Relaxed structures: In5N2Sb3

Biaxial strain was applied to In5N2Sb3 in the (001) plane. Positive strain is tensile. Indices refer to the conventional cell of the ordered crystal (I-4m2). The atoms and the rest of the lattice relaxed, so that the only stress is the imposed one.

In5N2Sb3 (I-4m2), -0.8% biaxial strain in the (001) plane, relaxed in PBE (VASP):
{"group": "I-4m2", "cell": {"a": 4.107, "c": 31.739}, "sites": [["In", "2a", 0, 0, 0], ["In", "4e", 0, 0, 0.1883], ["In", "4e", 0, 0, 0.3775], ["N", "4f", 0, 0.5, 0.1549], ["Sb", "2d", 0, 0.5, 0.75], ["Sb", "4f", 0, 0.5, 0.5595]]}

In5N2Sb3 (I-4m2), +0.8% biaxial strain in the (001) plane, relaxed in PBE (VASP):
{"group": "I-4m2", "cell": {"a": 4.173, "c": 30.982}, "sites": [["In", "2b", 0, 0, 0.5], ["In", "4e", 0, 0, 0.1231], ["In", "4e", 0, 0, 0.3112], ["N", "4f", 0, 0.5, 0.6553], ["Sb", "2c", 0, 0.5, 0.25], ["Sb", "4f", 0, 0.5, 0.0599]]}

In5N2Sb3 (I-4m2), +1.6% biaxial strain in the (001) plane, relaxed in PBE (VASP):
{"group": "I-4m2", "cell": {"a": 4.206, "c": 30.618}, "sites": [["In", "2a", 0, 0, 0], ["In", "4e", 0, 0, 0.189], ["In", "4e", 0, 0, 0.3767], ["N", "4f", 0, 0.5, 0.1555], ["Sb", "2d", 0, 0.5, 0.75], ["Sb", "4f", 0, 0.5, 0.5601]]}

In5N2Sb3 (I-4m2), +1.6% biaxial strain in the (001) plane, other dimensions held, relaxed in PBE (VASP):
{"group": "I-4m2", "cell": {"a": 4.206, "c": 31.355}, "sites": [["In", "2a", 0, 0, 0], ["In", "4e", 0, 0, 0.1889], ["In", "4e", 0, 0, 0.3771], ["N", "4f", 0, 0.5, 0.1553], ["Sb", "2d", 0, 0.5, 0.75], ["Sb", "4f", 0, 0.5, 0.5597]]}
